Relaxed structures: GeSi5N8

One point defect at a time was put into GeSi5N8: N vacancy (next to 4 Si); Si vacancy (6-fold site). The perfect cell has 28 atoms. Its lattice was held, and the atoms relaxed.

A neutral N vacancy (next to 4 Si) in GeSi5N8 (F-43m), 28-atom cell, spin-polarized, relaxed in PBEsol (VASP):
27
Lattice="0 3.9107 -3.9107 0 3.9107 3.9107 7.8214 0 0" pbc="T T T"
Ge 0.016 3.91 -3.91
Si 4.919 2.968 -2.968
N 6.757 2.848 -2.848
N 1.089 4.947 -2.825
Si 1.957 1.978 -1.978
Si 5.875 5.864 -1.954
N 6.742 1.064 -1.064
N 4.951 2.852 -1.091
N 2.849 4.975 -1.064
Si 4.879 0.994 -0.994
Si 6.842 2.928 -0.975
Si 0.981 4.865 -0.955
N 1.089 6.736 -1.036
N 2.986 0.897 -0.897
N 0.886 2.975 -0.88
N 6.891 4.827 -0.917
Ge 3.906 3.915 -0.005
N 4.84 0.937 0.914
N 6.886 2.982 0.929
N 0.886 4.791 0.936
Si 2.959 1.001 0.952
Si 0.973 2.922 0.989
Si 6.842 4.885 0.982
N 2.848 2.847 1.064
N 4.951 5.002 1.059
Si 2.959 2.958 2.91
N 4.84 2.997 2.974

A neutral Si vacancy (6-fold site) in GeSi5N8 (F-43m), 28-atom cell, relaxed in PBEsol (VASP):
27
Lattice="0 3.9107 -3.9107 0 3.9107 3.9107 7.8214 0 0" pbc="T T T"
N 3.004 3.062 -2.788
Si 1.913 1.993 -1.918
N 5.026 2.833 -1.077
N 2.819 4.778 -1.139
Si 6.844 2.931 -0.98
Si 0.992 4.916 -0.975
N 0.857 3.002 -0.908
N 6.889 4.831 -0.909
N 3.004 1.123 -0.849
Ge 3.962 3.89 -0.021
N 4.835 0.92 0.92
N 2.819 2.771 0.867
N 6.889 3.002 0.92
N 0.948 4.834 0.923
Si 4.867 6.844 0.937
Si 2.931 0.967 0.967
Si 0.992 2.936 1.005
Si 6.844 4.89 0.979
N 1.057 1.066 1.066
N 4.952 4.983 1.072
N 6.77 6.746 1.063
Si 5.857 1.965 1.965
N 1.014 2.813 2.813
N 6.77 4.974 2.835
Si 4.867 4.848 2.933
N 4.923 3.017 3.017
Ge 0.015 3.9 3.9
